Relaxed structures: WSeTe

Biaxial strain was applied to WSeTe in the (0001) plane. Positive strain is tensile. The atoms and the rest of the lattice relaxed, so that the only stress is the imposed one.

WSeTe (P-6m2), -1% biaxial strain in the (0001) plane, relaxed in rev-vdW-DF2 (VASP):
{"group": "P-6m2", "cell": {"a": 3.381, "c": 13.682}, "sites": [["Se", "2g", 0, 0, 0.1213], ["Te", "2i", "2/3", "1/3", 0.3621], ["W", "1b", 0, 0, 0.5], ["W", "1e", "2/3", "1/3", 0]]}

WSeTe (P-6m2), -0.5% biaxial strain in the (0001) plane, relaxed in rev-vdW-DF2 (VASP):
{"group": "P-6m2", "cell": {"a": 3.398, "c": 13.651}, "sites": [["Se", "2g", 0, 0, 0.1211], ["Te", "2i", "2/3", "1/3", 0.3623], ["W", "1b", 0, 0, 0.5], ["W", "1e", "2/3", "1/3", 0]]}

WSeTe (P-6m2), +0.5% biaxial strain in the (0001) plane, relaxed in rev-vdW-DF2 (VASP):
{"group": "P-6m2", "cell": {"a": 3.432, "c": 13.586}, "sites": [["Se", "2g", 0, 0, 0.1209], ["Te", "2i", "2/3", "1/3", 0.3627], ["W", "1b", 0, 0, 0.5], ["W", "1e", "2/3", "1/3", 0]]}

WSeTe (P-6m2), +1% biaxial strain in the (0001) plane, relaxed in rev-vdW-DF2 (VASP):
{"group": "P-6m2", "cell": {"a": 3.449, "c": 13.554}, "sites": [["Se", "2g", 0, 0, 0.1207], ["Te", "2i", "2/3", "1/3", 0.363], ["W", "1b", 0, 0, 0.5], ["W", "1e", "2/3", "1/3", 0]]}

WSeTe (P-6m2), +1% biaxial strain in the (0001) plane, other dimensions held, relaxed in rev-vdW-DF2 (VASP):
{"group": "P-6m2", "cell": {"a": 3.449, "c": 13.618}, "sites": [["Se", "2g", 0, 0, 0.1202], ["Te", "2i", "2/3", "1/3", 0.3635], ["W", "1b", 0, 0, 0.5], ["W", "1e", "2/3", "1/3", 0]]}
